Relaxed structures: Hf3TiSe4Te4

One point defect at a time was put into Hf3TiSe4Te4: Te vacancy (site 1 of 4); Ti-on-Te antisite (site 2 of 4); Hf-on-Te antisite (site 4 of 4). The perfect cell has 36 atoms. Its lattice was held, and the atoms relaxed.

A neutral Te vacancy (site 1 of 4) in Hf3TiSe4Te4 (P3m1), 36-atom cell, relaxed in r2SCAN+D3(BJ):
{"group": "P31m", "cell": {"a": 6.587, "c": 25.904}, "sites": [["Hf", "3c", 0, 0.6664, 0.9969], ["Hf", "3c", 0, 0.6664, 0.5077], ["Hf", "3c", 0, 0.6667, 0.7439], ["Se", "1a", 0, 0, 0.6847], ["Se", "2b", "1/3", "2/3", 0.6847], ["Se", "3c", 0, 0.2977, 0.3111], ["Se", "3c", 0, 0.3333, 0.5652], ["Se", "3c", 0, 0.3333, 0.8033], ["Te", "1a", 0, 0, 0.4364], ["Te", "1a", 0, 0, 0.9269], ["Te", "2b", "1/3", "2/3", 0.1929], ["Te", "2b", "1/3", "2/3", 0.4359], ["Te", "2b", "1/3", "2/3", 0.9269], ["Te", "3c", 0, 0.3328, 0.0673], ["Ti", "3c", 0, 0.6103, 0.2638]]}

A neutral Te vacancy (site 1 of 4) in Hf3TiSe4Te4 (P3m1), 36-atom cell, relaxed in rVV10:
{"group": "P31m", "cell": {"a": 6.661, "c": 25.965}, "sites": [["Hf", "3c", 0, 0.6663, 0.9964], ["Hf", "3c", 0, 0.6663, 0.5083], ["Hf", "3c", 0, 0.6667, 0.7437], ["Se", "1a", 0, 0, 0.6835], ["Se", "2b", "1/3", "2/3", 0.6835], ["Se", "3c", 0, 0.298, 0.3121], ["Se", "3c", 0, 0.3332, 0.5667], ["Se", "3c", 0, 0.3333, 0.8043], ["Te", "1a", 0, 0, 0.4359], ["Te", "1a", 0, 0, 0.9252], ["Te", "2b", "1/3", "2/3", 0.1918], ["Te", "2b", "1/3", "2/3", 0.4353], ["Te", "2b", "1/3", "2/3", 0.9252], ["Te", "3c", 0, 0.3325, 0.068], ["Ti", "3c", 0, 0.6094, 0.2639]]}

A neutral Ti-on-Te antisite (site 2 of 4) in Hf3TiSe4Te4 (P3m1), 36-atom cell, relaxed in r2SCAN+D3(BJ):
36
Lattice="5.7047 3.2936 0 0 6.5872 0 0 0 25.9036" pbc="T T T"
Te 0.043 2.231 1.832
Te 3.792 8.724 1.832
Ti 3.14 4.771 2.261
Te 1.838 1.11 4.975
Te 3.715 4.44 4.996
Te 5.66 7.73 4.975
Ti 1.783 3.287 6.742
Ti 0.004 6.582 6.74
Ti 3.747 6.69 6.742
Se 3.739 2.263 8.061
Se 1.857 5.512 8.074
Se 5.612 5.507 8.061
Te 1.842 1.13 11.262
Te 3.743 4.423 11.263
Te 5.645 7.717 11.262
Hf 1.842 3.325 13.119
Hf 5.646 3.325 13.119
Hf 3.744 6.619 13.119
Se 3.744 2.228 14.608
Se 1.842 5.521 14.608
Se 5.645 5.521 14.608
Se 1.869 1.113 17.743
Se 3.771 4.407 17.743
Se 5.672 7.702 17.743
Hf 1.869 3.31 19.278
Hf 5.672 3.31 19.28
Hf 3.771 6.603 19.278
Se 3.771 2.21 20.818
Se 1.869 5.506 20.819
Se 5.674 5.507 20.818
Te 3.789 4.397 23.957
Te 1.858 1.097 24.101
Te 5.682 7.719 24.101
Hf 1.91 3.338 25.836
Hf 5.571 3.368 25.826
Hf 3.766 6.554 25.836

A neutral Ti-on-Te antisite (site 2 of 4) in Hf3TiSe4Te4 (P3m1), 36-atom cell, relaxed in rVV10:
36
Lattice="5.7683 3.3303 0 0 6.6607 0 0 0 25.9653" pbc="T T T"
Te 0.081 2.26 1.831
Te 3.849 8.787 1.831
Ti 3.224 4.797 2.226
Te 1.834 1.136 4.993
Te 3.727 4.506 5.01
Te 5.699 7.831 4.993
Ti 1.774 3.328 6.798
Ti 5.762 3.331 6.795
Ti 3.771 6.786 6.798
Se 3.759 2.306 8.138
Se 5.649 5.578 8.138
Se 1.86 5.584 8.151
Te 1.866 1.14 11.286
Te 3.789 4.47 11.288
Te 5.712 7.801 11.286
Hf 1.866 3.36 13.179
Hf 5.713 3.36 13.178
Hf 3.79 6.691 13.179
Se 3.79 2.25 14.696
Se 1.867 5.58 14.696
Se 5.712 5.58 14.696
Se 1.889 1.126 17.742
Se 3.812 4.457 17.742
Se 5.735 7.788 17.742
Hf 1.89 3.347 19.307
Hf 5.734 3.347 19.309
Hf 3.812 6.677 19.307
Se 3.812 2.234 20.879
Se 1.889 5.568 20.88
Se 5.738 5.569 20.879
Te 3.845 4.438 23.927
Te 1.887 1.1 24.095
Te 5.757 7.802 24.095
Hf 1.957 3.373 25.85
Hf 5.626 3.41 25.855
Hf 3.824 6.606 25.85

A neutral Hf-on-Te antisite (site 4 of 4) in Hf3TiSe4Te4 (P3m1), 36-atom cell, relaxed in r2SCAN+D3(BJ):
{"group": "P31m", "cell": {"a": 6.587, "c": 25.904}, "sites": [["Hf", "1a", 0, 0, 0.8712], ["Hf", "3c", 0, 0.6652, 0.7527], ["Hf", "3c", 0, 0.6667, 0.5117], ["Hf", "3c", 0, 0.6769, 0.9896], ["Se", "1a", 0, 0, 0.6947], ["Se", "2b", "1/3", "2/3", 0.6942], ["Se", "3c", 0, 0.331, 0.8153], ["Se", "3c", 0, 0.3334, 0.5694], ["Se", "3c", 0, 0.3334, 0.3118], ["Te", "1a", 0, 0, 0.1923], ["Te", "1a", 0, 0, 0.4399], ["Te", "2b", "1/3", "2/3", 0.1924], ["Te", "2b", "1/3", "2/3", 0.4399], ["Te", "2b", "1/3", "2/3", 0.9198], ["Te", "3c", 0, 0.3414, 0.0589], ["Ti", "3c", 0, 0.6669, 0.2605]]}

A neutral Hf-on-Te antisite (site 4 of 4) in Hf3TiSe4Te4 (P3m1), 36-atom cell, relaxed in rVV10:
{"group": "P31m", "cell": {"a": 6.661, "c": 25.965}, "sites": [["Hf", "1a", 0, 0, 0.8834], ["Hf", "3c", 0, 0.6652, 0.7513], ["Hf", "3c", 0, "2/3", 0.5118], ["Hf", "3c", 0, 0.6817, 0.9891], ["Se", "1a", 0, 0, 0.6923], ["Se", "2b", "1/3", "2/3", 0.6919], ["Se", "3c", 0, 0.3244, 0.8153], ["Se", "3c", 0, 0.3334, 0.5706], ["Se", "3c", 0, 0.3335, 0.3128], ["Te", "1a", 0, 0, 0.1911], ["Te", "1a", 0, 0, 0.4388], ["Te", "2b", "1/3", "2/3", 0.1913], ["Te", "2b", "1/3", "2/3", 0.4388], ["Te", "2b", "1/3", "2/3", 0.9181], ["Te", "3c", 0, 0.3436, 0.0599], ["Ti", "3c", 0, 0.667, 0.2607]]}
